Relaxed structures: PdGa2Al2Ge

Films of PdGa2Al2Ge with (11-20) faces were cut to different thicknesses. Each has the bulk's composition, and bare surfaces. The in-plane lattice was held at the bulk's, and all atoms relaxed.

The (11-20) surface of PdGa2Al2Ge (R3m), 4.3 Å film, relaxed in PBEsol (GPAW):
12
Lattice="7.2943 0.0001 0 -2.5223 6.9879 0 0 0 15.1447" pbc="T T F"
Ge 1.167 6.951 5.855
Ga 1.286 4.21 6.484
Al 5.822 1.08 6.677
Ga -1.034 6.005 6.703
Al 3.477 2.687 6.778
Pd 5.985 3.525 6.808
Pd 7.246 0.031 8.337
Ga 0.227 2.511 8.442
Al 2.216 6.181 8.367
Al 4.561 4.574 8.468
Ga 2.547 0.716 8.66
Ge 2.428 3.457 9.289

The (11-20) surface of PdGa2Al2Ge (R3m), 6.4 Å film, relaxed in PBEsol (GPAW):
18
Lattice="7.2943 0.0001 0 -2.5223 6.9879 0 0 0 17.2893" pbc="T T F"
Ga 1.133 4.103 6.22
Ge 3.671 0.009 6.378
Al 3.651 2.689 6.565
Pd 5.999 3.502 6.602
Ga -1.347 6.043 6.56
Al 6.094 0.991 6.673
Pd 0.014 0.018 8.645
Ga 2.487 0.836 8.645
Ga -0.078 2.655 8.645
Ge 2.327 3.606 8.645
Al 4.867 4.392 8.645
Al 2.356 6.232 8.645
Al 6.094 0.991 10.616
Al 3.651 2.689 10.724
Pd 5.999 3.502 10.687
Ga -1.347 6.043 10.729
Ge 3.671 0.009 10.911
Ga 1.133 4.103 11.069

The (11-20) surface of PdGa2Al2Ge (R3m), 8.6 Å film, relaxed in PBEsol (GPAW):
24
Lattice="7.2943 0.0001 0 -2.5223 6.9879 0 0 0 19.434" pbc="T T F"
Ge 1.184 6.958 6.151
Ga 1.178 4.133 6.448
Ga -1.37 6.023 6.451
Al 3.628 2.814 6.577
Al 6.03 1.049 6.653
Pd 6.012 3.532 6.71
Ga 2.409 0.816 8.327
Al 2.394 6.114 8.404
Pd 4.761 6.977 8.548
Ga -0.104 2.636 8.736
Al 4.893 4.382 8.762
Ge 2.389 3.483 8.908
Ge 1.127 6.977 10.526
Al 6.154 0.888 10.672
Ga -1.365 6.13 10.698
Pd 6.022 3.483 10.886
Al 3.655 2.62 11.03
Ga 1.148 4.309 11.107
Pd 7.273 0.038 12.724
Al 4.769 4.543 12.781
Al 2.367 6.308 12.857
Ga 2.439 0.639 12.986
Ga -0.109 2.53 12.983
Ge 2.445 3.464 13.283
